Relaxed structures: SnGeSb4Se8

Sheets with different numbers of (100) layers were taken from layered SnGeSb4Se8, stacked as in the bulk. Indices refer to the conventional cell of the ordered crystal (C2/m). On the hexagonal axes of the simpler crystal in which Ge and Sn aren't told apart, (100) is of the type {0001}. Each sheet stands free in vacuum, and its atoms and in-plane lattice relaxed.

A sheet of SnGeSb4Se8 (C2/m), 1 layer, relaxed in rVV10:
14
Lattice="4.1195 0 0 0 7.1585 0 0 0 23.3897" pbc="T T F"
Se 2.06 3.602 6.487
Se 0 7.113 6.473
Sb 2.06 1.158 8.035
Sb 0 4.777 8.004
Se 0 2.309 9.946
Se 2.06 6.038 9.995
Ge 0 0 11.695
Sn 2.06 3.579 11.695
Se 2.06 1.121 13.395
Se 0 4.849 13.444
Sb 0 2.382 15.386
Sb 2.06 6.001 15.354
Se 0 0.046 16.917
Se 2.06 3.556 16.902

A sheet of SnGeSb4Se8 (C2/m), 2 layers, relaxed in rVV10:
28
Lattice="4.1293 0 0 0 7.1783 0 0 0 36.3687" pbc="T T F"
Se 2.065 3.611 6.468
Se 0 7.122 6.462
Sb 2.065 1.142 8.028
Sb 0 4.777 7.966
Se 0 2.304 9.924
Se 2.065 6.058 9.974
Ge 0 7.17 11.628
Sn 2.065 3.567 11.684
Se 2.065 1.132 13.371
Se 0 4.852 13.414
Sb 0 2.375 15.327
Sb 2.065 5.997 15.319
Se 0 0.03 16.883
Se 2.065 3.572 16.871
Se 2.065 1.195 19.486
Se 0 4.831 19.498
Sb 2.065 6.028 21.041
Sb 0 2.406 21.05
Se 0 0.093 22.998
Se 2.065 3.552 22.955
Ge 2.065 1.234 24.741
Sn 0 4.836 24.685
Se 0 2.345 26.395
Se 2.065 6.099 26.445
Sb 0 0.083 28.34
Sb 2.065 3.626 28.403
Se 2.065 1.282 29.907
Se 0 4.792 29.901
